Tetragonal CaY4Pt5 from first principles

The starting structure is a calculated one from the Alexandria database (agm006111479).

Method
Structure relaxed by r2SCAN in our DFT code. Relaxed separately: PBEsol (our DFT code) and the machine-learned potential PET-OMAD-S.

Computing times, on virtual CPUs of a shared AMD EPYC server
Method | k-points | One run
r2SCAN (our DFT code) | 10×10×2 | 86 s on 1 CPU
r2SCAN (VASP) | 10×10×2 | not given
PBEsol (our DFT code) | 10×10×2 | 64 s on 1 CPU
r2SCAN+SOC (our DFT code) | 10×10×2 | 2 min on 2 CPUs
HSE06 (our DFT code) | 10×10×2 | 50 s on 8 CPUs
PET-OMAD-S | n/a | under 1 s on 1 CPU
One run is the wall time to compute the 10-atom cell from scratch, at fixed geometry with those k-points, plus any analysis of its bands, orbitals and charges, which differs between methods.

The density of states is a broadened average over interpolated bands, and can be 20% or more from the value at the Fermi level itself.

Structure
{"space_group": "P4/mmm (No. 123)", "abc_angstrom": [3.485, 3.485, 17.438], "angles": [90, 90, 90], "sites": [["Ca", "1a", 0, 0, 0], ["Y", "2g", 0, 0, 0.1999], ["Y", "2g", 0, 0, 0.4003], ["Pt", "1d", 0.5, 0.5, 0.5], ["Pt", "2h", 0.5, 0.5, 0.1095], ["Pt", "2h", 0.5, 0.5, 0.3024]]}

Properties
Property | Method and value
Formation energy (eV/atom) | r2SCAN gives −1.239, PBEsol gives −1.108, PET-OMAD-S gives −1.117
Volume per atom (Å³) | r2SCAN gives 21.18, PBEsol gives 20.61, PET-OMAD-S gives 20.57
Bulk modulus (GPa) | PBEsol gives 106, PET-OMAD-S gives 99
Density of states at E_F (states/eV per atom) | r2SCAN gives 0.46, PBEsol gives 0.48
Shear modulus (GPa) | PBEsol gives 44, PET-OMAD-S gives 38
Debye temperature from elasticity (K) | PBEsol gives 242, PET-OMAD-S gives 226
Highest phonon at Γ (cm⁻¹) | PBEsol gives 223, PET-OMAD-S gives 222

It has no band gap in r2SCAN. It has none in HSE06 either.

Stability
At 0 K, PBEsol finds no imaginary vibration at the zone centre.